Trigonal Cr3NbHf2N6 from first principles

This crystal was built from Cr3NbTi2N6 (P3m1; itself made from TiN by substitution) by replacing Ti by Hf.

Structure relaxed by PBEsol in the program VASP. Also run on that structure: r2SCAN (Quantum ESPRESSO) and TASK (VASP). Relaxed separately: the machine-learned potential PET-OMat-S.

Computing times, on virtual CPUs of a shared Intel Xeon server
Method | k-points | One run
PBEsol (VASP) | 12×12×2 | not given
r2SCAN (Quantum ESPRESSO) | 12×12×2 | 36 min on 16 CPUs
TASK (VASP) | 12×12×2 | not given
HSE06 (VASP) | 7×7×1 | not given
PET-OMat-S | n/a | under 1 s on 1 CPU
PBEsol+DMFT (w2dynamics) | 14×14×4 | not given
One run is the wall time to compute the 12-atom cell from scratch, at fixed geometry with those k-points, plus any analysis of its bands, orbitals and charges, which differs between methods. DMFT's k-points and times are for primitive cells, which can have fewer atoms, and one run covers its bands and all the iterations of its loop.

TASK is a meta-GGA for band gaps, whose exchange depends strongly on the kinetic energy density, with LDA correlation. The density of states is a broadened average over interpolated bands, and can be 20% or more from the value at the Fermi level itself. The spins were started parallel, and another order may lie lower.

Property | Method and value
Formation energy (eV/atom) | PBEsol gives −1.115, PET-OMat-S gives −0.978
Spin moment per atom (μB) | PBEsol gives 0.59, r2SCAN gives 0.66, TASK gives 0.69
Volume per atom (Å³) | PBEsol gives 9.80, PET-OMat-S gives 10.16
Bulk modulus (GPa) | PET-OMat-S gives 211
Density of states within 0.4 eV of E_F (states/eV per atom) | PBEsol gives 0.41, r2SCAN gives 0.28, TASK gives 0.28

It has no band gap in PBEsol. Dynamical mean-field theory (PBEsol+DMFT in w2dynamics; U = 5.7 eV and J = 0.7 eV on Cr d; U = 3.1 eV and J = 0.48 eV on Nb d; a static U of 6 eV on N p) describes the paramagnet at 600 K. Such results depend on U and J, and some true Mott insulators stay metals. The paramagnet is a bad metal, in which d electrons of Cr scatter too strongly to form quasiparticles, so it has no mass enhancement. It has unscreened d moments of up to 2.5 μB.

At 0 K, PET-OMat-S finds it unstable, with imaginary vibration in a supercell of 48 atoms (down to 26i cm⁻¹).

The crystal is trigonal (P3m1). Its primitive cell in POSCAR format:
Cr3NbHf2N6
1.0
3.0739 0 0
-1.537 2.6621 0
0 0 14.3729
N Hf Cr Nb
6 2 3 1
Direct
0.6667 0.3333 0.0975
0 0 0.2522
0.3333 0.6667 0.4067
0.6667 0.3333 0.5857
0 0 0.7362
0.3333 0.6667 0.918
0 0 0.009
0 0 0.4954
0.3333 0.6667 0.1741
0.6667 0.3333 0.3336
0.3333 0.6667 0.664
0.6667 0.3333 0.8276